Crystal record: Ta3NbTi2C6 (Pm)

The starting structure is that of TaC (Fm-3m), with 1/6 of the Ta replaced by Nb and 1/3 of the Ta replaced by Ti in one ordered arrangement.

How was it computed?
The geometry is from PBE (VASP, 520 eV cutoff) under symmetry constraints. Values from the machine-learned potential SevenNet-l3i5 follow a separate relaxation.

Computing times, on virtual CPUs of a shared server
Method | k-points | One run
PBE (VASP) | 6×10×4 | 4.4 min on 2 CPUs
SCAN (VASP) | 6×10×4 | 5 min on 4 CPUs
SevenNet-l3i5 | n/a | 1.2 s on 1 CPU
One run is the wall time to compute the 12-atom cell from scratch, at fixed geometry with those k-points, plus any analysis of its bands, orbitals and charges, which differs between methods.

The density of states is a broadened average over interpolated bands, and can be 20% or more from the value at the Fermi level itself. The formation energy's elemental references include diamond-cubic C. The k-mesh alone can make changes of about 3% in the density of states, so its trend here is hardly resolved.

Where are the atoms?
The crystal is monoclinic (Pm). Its primitive cell in extended XYZ format, in Å:
12
Lattice="5.4285 0 0.0001 0 3.1406 0 -0.0016 0 7.6806" pbc="T T T"
C 3.613 0 1.303
C 2.695 1.57 3.834
C 1.791 0 6.372
C 0.908 1.57 1.302
C 0.017 0 3.847
C 4.542 1.57 6.383
Ti 1.806 0 2.582
Ti 0.911 1.57 5.095
Nb 2.7 1.57 0.029
Ta 0.013 0 7.652
Ta 4.53 1.57 2.558
Ta 3.607 0 5.128

What does the calculation predict?
Formation energy (eV/atom): PBE gives −0.768, SevenNet-l3i5 gives −0.753
Volume per atom (Å³): PBE gives 10.91, SevenNet-l3i5 gives 10.94
Bulk modulus (GPa): SevenNet-l3i5 gives 295
Density of states within 0.4 eV of E_F (states/eV per atom): PBE gives 0.32

It has no band gap in PBE, and the states at the Fermi level are mainly Ti d and Ta d.

What is known of its stability?
At 0 K, SevenNet-l3i5 finds no imaginary vibration in a supercell of 48 atoms.